Relaxed structures: TiMoAl4

The amount of W in strained TiMoAl4 was varied, by putting it in place of one Ti atom in cells of 36 and 24 atoms. In each cell the atoms and the lattice normal to the strained plane relaxed.

W substituting for Ti in TiMoAl4 (Amm2), under -1% of biaxial strain in the (010) plane (on the ordered crystal's own axes), 16.7% W, relaxed in PBEsol (VASP):
{"group": "Imm2", "cell": {"a": 7.825, "b": 11.671, "c": 11.877}, "sites": [["Al", "2a", 0, 0, 0.5043], ["Al", "2b", 0, 0.5, 0.9988], ["Al", "4c", 0.236, 0, 0.6751], ["Al", "4c", 0.247, 0, 0.3261], ["Al", "4c", 0.2485, 0, 0.0012], ["Al", "4d", 0, 0.1696, 0.0037], ["Al", "4d", 0, 0.3364, 0.4979], ["Al", "8e", 0.2455, 0.1669, 0.1739], ["Al", "8e", 0.2465, 0.1662, 0.8258], ["Al", "8e", 0.2488, 0.1667, 0.502], ["Mo", "2a", 0, 0, 0.1504], ["Mo", "2b", 0, 0.5, 0.6516], ["Mo", "4d", 0, 0.178, 0.6516], ["Mo", "4d", 0, 0.3441, 0.1539], ["Ti", "2b", 0, 0.5, 0.3415], ["Ti", "4d", 0, 0.1681, 0.3446], ["Ti", "4d", 0, 0.3351, 0.8442], ["W", "2a", 0, 0, 0.8506]]}

W substituting for Ti in TiMoAl4 (Amm2), under -1% of biaxial strain in the (010) plane (on the ordered crystal's own axes), 25% W, relaxed in PBEsol (VASP):
24
Lattice="-5.9384 3.9111 1.9376 -5.9384 -3.9111 -1.9376 0 -0.0057 7.7618" pbc="T T T"
Al -3.872 -1.97 -0.001
Al -8.016 -1.867 0.002
W -10.093 0 0
Al -5.99 0 0
Mo -1.806 0 0
Al -5.953 -1.951 1.941
Ti -4.078 0.001 1.934
Al -0.023 0.011 1.947
Al -5.962 1.949 1.936
Mo -7.736 -0.009 2.074
Al -8.004 -1.987 3.882
Al -3.867 -1.979 3.886
Ti -10.037 -0.003 3.881
Al -5.876 -0.003 3.881
Mo -1.819 -0.003 3.881
Al -8.004 1.982 3.879
Al -3.867 1.973 3.876
Mo -7.736 0.003 5.688
Al -5.962 -1.955 5.826
Ti -4.078 -0.007 5.828
Al -0.023 -0.017 5.815
Al -5.953 1.945 5.821
Al -8.016 1.861 7.76
Al -3.872 1.964 7.763
